Relaxed structures: Li5AgCu4

A uniaxial stress strained Li5AgCu4 along [100]. Positive strain is tensile. Indices refer to the conventional cell of the ordered crystal (Cmmm). On the tetragonal axes of the simpler crystal in which Li and Ag aren't told apart, [100] is of the type <110>. The atoms and the rest of the lattice relaxed, so that the only stress is the imposed one.

Li5AgCu4 (Cmmm), relaxed in HSE06 (our DFT code):
{"group": "Cmmm", "cell": {"a": 3.806, "b": 19.762, "c": 3.805}, "sites": [["Ag", "2c", 0, 0.5, 0.5], ["Cu", "4i", 0, 0.2077, 0], ["Cu", "4j", 0, 0.2921, 0.5], ["Li", "2a", 0, 0, 0], ["Li", "4i", 0, 0.3871, 0], ["Li", "4j", 0, 0.1131, 0.5]]}

Li5AgCu4 (Cmmm), relaxed in HSE12 (our DFT code):
{"group": "Cmmm", "cell": {"a": 3.814, "b": 19.796, "c": 3.813}, "sites": [["Ag", "2c", 0, 0.5, 0.5], ["Cu", "4i", 0, 0.2079, 0], ["Cu", "4j", 0, 0.292, 0.5], ["Li", "2a", 0, 0, 0], ["Li", "4i", 0, 0.387, 0], ["Li", "4j", 0, 0.1131, 0.5]]}

Li5AgCu4 (Cmmm), relaxed in LDA (SIESTA):
{"group": "Cmmm", "cell": {"a": 3.64, "b": 19.015, "c": 3.639}, "sites": [["Ag", "2c", 0, 0.5, 0.5], ["Cu", "4i", 0, 0.2068, 0], ["Cu", "4j", 0, 0.2933, 0.5], ["Li", "2a", 0, 0, 0], ["Li", "4i", 0, 0.388, 0], ["Li", "4j", 0, 0.1121, 0.5]]}

Li5AgCu4 (Cmmm), -0.75% uniaxial strain along [100], relaxed in r2SCAN (our DFT code):
{"group": "Cmmm", "cell": {"a": 3.71, "b": 19.702, "c": 3.743}, "sites": [["Ag", "2c", 0, 0.5, 0.5], ["Cu", "4i", 0, 0.2081, 0], ["Cu", "4j", 0, 0.2916, 0.5], ["Li", "2a", 0, 0, 0], ["Li", "4i", 0, 0.3865, 0], ["Li", "4j", 0, 0.1135, 0.5]]}

Li5AgCu4 (Cmmm), -0.75% uniaxial strain along [100], relaxed in PBEsol (our DFT code):
{"group": "Cmmm", "cell": {"a": 3.683, "b": 19.535, "c": 3.717}, "sites": [["Ag", "2c", 0, 0.5, 0.5], ["Cu", "4i", 0, 0.2077, 0], ["Cu", "4j", 0, 0.2922, 0.5], ["Li", "2a", 0, 0, 0], ["Li", "4i", 0, 0.3872, 0], ["Li", "4j", 0, 0.1128, 0.5]]}

Li5AgCu4 (Cmmm), -0.75% uniaxial strain along [100], relaxed in HSE12 (our DFT code):
{"group": "Cmmm", "cell": {"a": 3.786, "b": 19.84, "c": 3.818}, "sites": [["Ag", "2c", 0, 0.5, 0.5], ["Cu", "4i", 0, 0.2078, 0], ["Cu", "4j", 0, 0.2921, 0.5], ["Li", "2a", 0, 0, 0], ["Li", "4i", 0, 0.387, 0], ["Li", "4j", 0, 0.1131, 0.5]]}

Li5AgCu4 (Cmmm), -0.75% uniaxial strain along [100], relaxed in LDA (SIESTA):
{"group": "Cmmm", "cell": {"a": 3.611, "b": 19.087, "c": 3.645}, "sites": [["Ag", "2c", 0, 0.5, 0.5], ["Cu", "4i", 0, 0.2068, 0], ["Cu", "4j", 0, 0.2933, 0.5], ["Li", "2a", 0, 0, 0], ["Li", "4i", 0, 0.388, 0], ["Li", "4j", 0, 0.112, 0.5]]}

Li5AgCu4 (Cmmm), -1.5% uniaxial strain along [100], relaxed in r2SCAN (our DFT code):
{"group": "Cmmm", "cell": {"a": 3.682, "b": 19.748, "c": 3.749}, "sites": [["Ag", "2c", 0, 0.5, 0.5], ["Cu", "4i", 0, 0.208, 0], ["Cu", "4j", 0, 0.2917, 0.5], ["Li", "2a", 0, 0, 0], ["Li", "4i", 0, 0.3865, 0], ["Li", "4j", 0, 0.1135, 0.5]]}

Li5AgCu4 (Cmmm), -1.5% uniaxial strain along [100], relaxed in PBEsol (our DFT code):
{"group": "Cmmm", "cell": {"a": 3.655, "b": 19.582, "c": 3.724}, "sites": [["Ag", "2c", 0, 0.5, 0.5], ["Cu", "4i", 0, 0.2076, 0], ["Cu", "4j", 0, 0.2923, 0.5], ["Li", "2a", 0, 0, 0], ["Li", "4i", 0, 0.3873, 0], ["Li", "4j", 0, 0.1127, 0.5]]}

Li5AgCu4 (Cmmm), -1.5% uniaxial strain along [100], relaxed in HSE12 (our DFT code):
{"group": "Cmmm", "cell": {"a": 3.757, "b": 19.881, "c": 3.824}, "sites": [["Ag", "2c", 0, 0.5, 0.5], ["Cu", "4i", 0, 0.2077, 0], ["Cu", "4j", 0, 0.2922, 0.5], ["Li", "2a", 0, 0, 0], ["Li", "4i", 0, 0.387, 0], ["Li", "4j", 0, 0.113, 0.5]]}

Li5AgCu4 (Cmmm), -1.5% uniaxial strain along [100], relaxed in LDA (SIESTA):
{"group": "Cmmm", "cell": {"a": 3.584, "b": 19.143, "c": 3.652}, "sites": [["Ag", "2c", 0, 0.5, 0.5], ["Cu", "4i", 0, 0.2067, 0], ["Cu", "4j", 0, 0.2934, 0.5], ["Li", "2a", 0, 0, 0], ["Li", "4i", 0, 0.3881, 0], ["Li", "4j", 0, 0.1119, 0.5]]}

Li5AgCu4 (Cmmm), -2.25% uniaxial strain along [100], relaxed in r2SCAN (our DFT code):
{"group": "Cmmm", "cell": {"a": 3.654, "b": 19.798, "c": 3.757}, "sites": [["Ag", "2c", 0, 0.5, 0.5], ["Cu", "4i", 0, 0.208, 0], ["Cu", "4j", 0, 0.2918, 0.5], ["Li", "2a", 0, 0, 0], ["Li", "4i", 0, 0.3865, 0], ["Li", "4j", 0, 0.1134, 0.5]]}

Li5AgCu4 (Cmmm), -2.25% uniaxial strain along [100], relaxed in PBEsol (our DFT code):
{"group": "Cmmm", "cell": {"a": 3.627, "b": 19.633, "c": 3.732}, "sites": [["Ag", "2c", 0, 0.5, 0.5], ["Cu", "4i", 0, 0.2075, 0], ["Cu", "4j", 0, 0.2924, 0.5], ["Li", "2a", 0, 0, 0], ["Li", "4i", 0, 0.3873, 0], ["Li", "4j", 0, 0.1126, 0.5]]}

Li5AgCu4 (Cmmm), -2.25% uniaxial strain along [100], relaxed in HSE06 (our DFT code):
{"group": "Cmmm", "cell": {"a": 3.722, "b": 19.888, "c": 3.823}, "sites": [["Ag", "2c", 0, 0.5, 0.5], ["Cu", "4i", 0, 0.2075, 0], ["Cu", "4j", 0, 0.2924, 0.5], ["Li", "2a", 0, 0, 0], ["Li", "4i", 0, 0.3871, 0], ["Li", "4j", 0, 0.1129, 0.5]]}

Li5AgCu4 (Cmmm), -2.25% uniaxial strain along [100], relaxed in HSE12 (our DFT code):
{"group": "Cmmm", "cell": {"a": 3.729, "b": 19.922, "c": 3.83}, "sites": [["Ag", "2c", 0, 0.5, 0.5], ["Cu", "4i", 0, 0.2076, 0], ["Cu", "4j", 0, 0.2923, 0.5], ["Li", "2a", 0, 0, 0], ["Li", "4i", 0, 0.3871, 0], ["Li", "4j", 0, 0.1129, 0.5]]}

Li5AgCu4 (Cmmm), -2.25% uniaxial strain along [100], relaxed in LDA (SIESTA):
{"group": "Cmmm", "cell": {"a": 3.556, "b": 19.209, "c": 3.66}, "sites": [["Ag", "2c", 0, 0.5, 0.5], ["Cu", "4i", 0, 0.2065, 0], ["Cu", "4j", 0, 0.2935, 0.5], ["Li", "2a", 0, 0, 0], ["Li", "4i", 0, 0.3882, 0], ["Li", "4j", 0, 0.1118, 0.5]]}

Li5AgCu4 (Cmmm), -2.25% uniaxial strain along [100], other dimensions held, relaxed in r2SCAN (our DFT code):
{"group": "Cmmm", "cell": {"a": 3.654, "b": 19.658, "c": 3.736}, "sites": [["Ag", "2c", 0, 0.5, 0.5], ["Cu", "4i", 0, 0.2076, 0], ["Cu", "4j", 0, 0.2922, 0.5], ["Li", "2a", 0, 0, 0], ["Li", "4i", 0, 0.3869, 0], ["Li", "4j", 0, 0.113, 0.5]]}

Li5AgCu4 (Cmmm), -2.25% uniaxial strain along [100], other dimensions held, relaxed in PBEsol (our DFT code):
{"group": "Cmmm", "cell": {"a": 3.627, "b": 19.485, "c": 3.711}, "sites": [["Ag", "2c", 0, 0.5, 0.5], ["Cu", "4i", 0, 0.2071, 0], ["Cu", "4j", 0, 0.2928, 0.5], ["Li", "2a", 0, 0, 0], ["Li", "4i", 0, 0.3877, 0], ["Li", "4j", 0, 0.1122, 0.5]]}

Li5AgCu4 (Cmmm), -2.25% uniaxial strain along [100], other dimensions held, relaxed in HSE12 (our DFT code):
{"group": "Cmmm", "cell": {"a": 3.729, "b": 19.796, "c": 3.813}, "sites": [["Ag", "2c", 0, 0.5, 0.5], ["Cu", "4i", 0, 0.2074, 0], ["Cu", "4j", 0, 0.2926, 0.5], ["Li", "2a", 0, 0, 0], ["Li", "4i", 0, 0.3874, 0], ["Li", "4j", 0, 0.1126, 0.5]]}

Li5AgCu4 (Cmmm), -2.25% uniaxial strain along [100], other dimensions held, relaxed in LDA (SIESTA):
{"group": "Cmmm", "cell": {"a": 3.556, "b": 19.025, "c": 3.638}, "sites": [["Ag", "2c", 0, 0.5, 0.5], ["Cu", "4i", 0, 0.2062, 0], ["Cu", "4j", 0, 0.2939, 0.5], ["Li", "2a", 0, 0, 0], ["Li", "4i", 0, 0.3886, 0], ["Li", "4j", 0, 0.1114, 0.5]]}
